TiTaNbSi3 (I4mm)

TiTaNbSi3 was built from TiTaNbC3 (I4mm; itself made from TaC by substitution) by replacing C by Si.

Method
VASP relaxed the cell in PBEsol, with PBE PAW potentials (Si, Ti_sv, Nb_sv, Ta_pv), a 520 eV cutoff, Gaussian smearing of 0.1 eV. A copy was also relaxed with the machine-learned potential SevenNet-l3i5.

Computing times, on virtual CPUs of a shared server
Method | k-points | One run
PBEsol (VASP) | 9×9×9 | 64 s on 1 CPU
r2SCAN (VASP) | 9×9×9 | 3.2 min on 1 CPU
SevenNet-l3i5 | n/a | under 1 s on 1 CPU
One run is the wall time to compute the 6-atom cell from scratch, at fixed geometry with those k-points, plus any analysis of its bands, orbitals and charges, which differs between methods.

The plasma energy is the unscreened one, from the bands' slopes on the Fermi surface, which was sampled on a fine grid of its own, and not on the k-mesh. It is not the plasmon's energy, which is shifted by transitions between bands. Among metals that have been measured, Drude fits to optical data mostly come within 10% of such values for simple and noble metals. They are up to about 40% lower for transition metals and their compounds, and lower still for strongly correlated ones. The mean over directions is a root mean square. Spin-orbit coupling can matter with Ta: in tests on metals with 5d elements, it lowered the plasma energy by 5% typically and 17% at most. The product ρλ of resistivity and mean free path follows from the Fermi surface alone, which was sampled on a fine grid of its own, and not on the k-mesh. It assumes one mean free path λ for all electrons, and gives neither ρ nor λ by itself. The smaller it is, the less resistivity a thin film's or wire's surfaces add. As a guide to real films it is rough: among metals that have been measured, fits to resistivity against thickness match it for some, and are larger for most, at times tenfold. The mean over directions is a harmonic one. Spin-orbit coupling can matter with Ta: in tests on W and Pt, it raised ρλ by 10 to 25%.

Properties
Method | Formation energy (eV/atom) | Volume per atom (Å³) | Drude plasma energy (mean over directions), in eV | Resistivity times mean free path, ρλ (mean over directions), in 10⁻¹⁶ Ω m²
PBEsol | −0.287 | 16.40 | 4.75 | 10.38
SevenNet-l3i5 | −0.318 | 17.13 | n/a | n/a

It has no band gap in PBEsol, and the states at the Fermi level are mainly Nb d, Ti d and Ta d.

Stability
At 0 K, SevenNet-l3i5 finds almost no stiffness against one strain.

Structure
The crystal is tetragonal (I4mm). Its primitive cell in extended XYZ format, in Å:
6
Lattice="0 -3.5961 0 -3.5961 0 0 1.798 -1.798 -7.6078" pbc="T T T"
Si 0 -3.596 -2.572
Si -1.798 -1.798 -5.07
Si 0 -3.596 -7.574
Ti 0 -3.596 -5.072
Nb 0 -3.596 -0.009
Ta -1.798 -1.798 -2.526